Relaxed structures: PdCo3SiGe3

Films of PdCo3SiGe3 with (010) faces were cut to different thicknesses. Each has the bulk's composition, and bare surfaces. Indices refer to the conventional cell of the ordered crystal (Cm). The in-plane lattice was held at the bulk's, and all atoms relaxed.

The (010) surface of PdCo3SiGe3 (Cm), 3.6 Å film, relaxed in r2SCAN:
16
Lattice="11.1798 0.041 0 -0.8543 5.3707 0 0 0 14.7869" pbc="T T F"
Ge 9.563 0.967 5.818
Ge 0.881 4.47 6.003
Ge 6.562 4.217 6.558
Co 7.804 2.312 6.696
Co 2.521 3.059 6.946
Si 3.661 1.2 7.064
Pd 10.749 2.726 7.136
Co 11.169 0.051 7.183
Co 5.152 2.716 7.604
Pd 5.586 0.02 7.651
Si 8.823 3.906 7.722
Co 8.538 0.394 7.841
Co 1.787 4.977 8.091
Ge 1.399 1.511 8.229
Ge 6.898 1.805 8.784
Ge 3.546 3.632 8.969

The (010) surface of PdCo3SiGe3 (Cm), 5.4 Å film, relaxed in r2SCAN:
24
Lattice="11.1798 0.041 0 -0.8543 5.3707 0 0 0 16.5737" pbc="T T F"
Ge 6.961 4.298 6.196
Pd 5.61 0.106 6.517
Ge 9.746 0.77 6.45
Co 5.204 2.77 6.486
Si 3.503 1.32 6.579
Co 7.751 2.135 6.611
Co 2.735 3.409 6.603
Ge 0.554 4.149 6.856
Co 8.326 0.34 8.287
Ge 6.267 1.76 8.287
Ge 1.66 1.943 8.287
Pd 10.302 2.427 8.287
Si 8.321 3.642 8.287
Ge 4.207 3.809 8.287
Co 10.151 5.154 8.287
Co 2.149 5.306 8.287
Ge 0.554 4.149 9.718
Si 3.503 1.32 9.994
Co 7.751 2.135 9.963
Co 2.735 3.409 9.971
Pd 5.61 0.106 10.057
Ge 9.746 0.77 10.123
Co 5.204 2.77 10.088
Ge 6.961 4.298 10.377

The (010) surface of PdCo3SiGe3 (Cm), 7.1 Å film, relaxed in r2SCAN:
32
Lattice="11.1798 0.041 0 -0.8543 5.3707 0 0 0 18.3606" pbc="T T F"
Ge 6.893 4.288 6.11
Ge 9.468 0.772 6.292
Si 3.665 1.268 6.612
Ge 0.687 4.121 6.595
Co 2.842 3.314 6.684
Co 5.327 2.712 6.84
Co 7.657 2.225 6.873
Pd 5.688 0.052 6.953
Co 10.284 5.338 7.813
Pd 10.286 2.587 7.856
Ge 1.6 1.795 8.024
Co 2.138 5.174 8.194
Si 8.343 3.84 8.257
Co 8.397 0.507 8.46
Ge 4.153 3.638 8.552
Ge 6.357 1.704 8.753
Ge 0.34 4.369 9.608
Ge 10.17 0.973 9.808
Co 2.38 3.172 9.9
Si 3.18 1.134 10.103
Co 8.155 2.509 10.166
Ge 6.763 4.501 10.337
Co 5.121 2.632 10.547
Pd 4.269 5.252 10.505
Pd -0.329 2.717 11.407
Co 0.165 0.006 11.521
Co 1.64 4.89 11.487
Co 8.859 0.65 11.676
Si 8.828 3.974 11.749
Ge 6.704 1.457 11.766
Ge 3.451 3.437 12.069
Ge 1.73 1.582 12.25

The (010) surface of PdCo3SiGe3 (Cm), 8.9 Å film, relaxed in r2SCAN:
40
Lattice="11.1798 0.041 0 -0.8543 5.3707 0 0 0 20.1475" pbc="T T F"
Ge 6.95 4.299 6.074
Ge 9.695 0.773 6.442
Co 2.721 3.257 6.548
Si 3.581 1.205 6.635
Pd 4.782 5.387 6.614
Co 7.813 2.233 6.719
Co 5.278 2.693 6.655
Ge 0.585 4.08 6.704
Ge 1.597 1.861 8.135
Co -0.798 5.269 8.1
Si 8.394 3.819 8.188
Pd 10.328 2.576 8.301
Ge 4.033 3.702 8.289
Co 2.002 5.192 8.31
Ge 6.437 1.614 8.41
Co 8.557 0.518 8.496
Pd 5.157 0.043 10.074
Ge 10.218 0.812 10.074
Si 3.197 1.267 10.074
Co 7.973 2.423 10.074
Co 5.171 2.712 10.074
Co 2.494 3.327 10.074
Ge 0.348 4.301 10.074
Ge 6.763 4.447 10.074
Co 8.557 0.518 11.652
Ge 6.437 1.614 11.738
Pd 10.328 2.576 11.846
Co 2.002 5.192 11.837
Ge 4.033 3.702 11.858
Ge 1.597 1.861 12.013
Si 8.394 3.819 11.959
Co -0.798 5.269 12.048
Co 7.813 2.233 13.428
Ge 0.585 4.08 13.444
Si 3.581 1.205 13.513
Co 5.278 2.693 13.493
Pd 4.782 5.387 13.533
Co 2.721 3.257 13.599
Ge 9.695 0.773 13.706
Ge 6.95 4.299 14.073
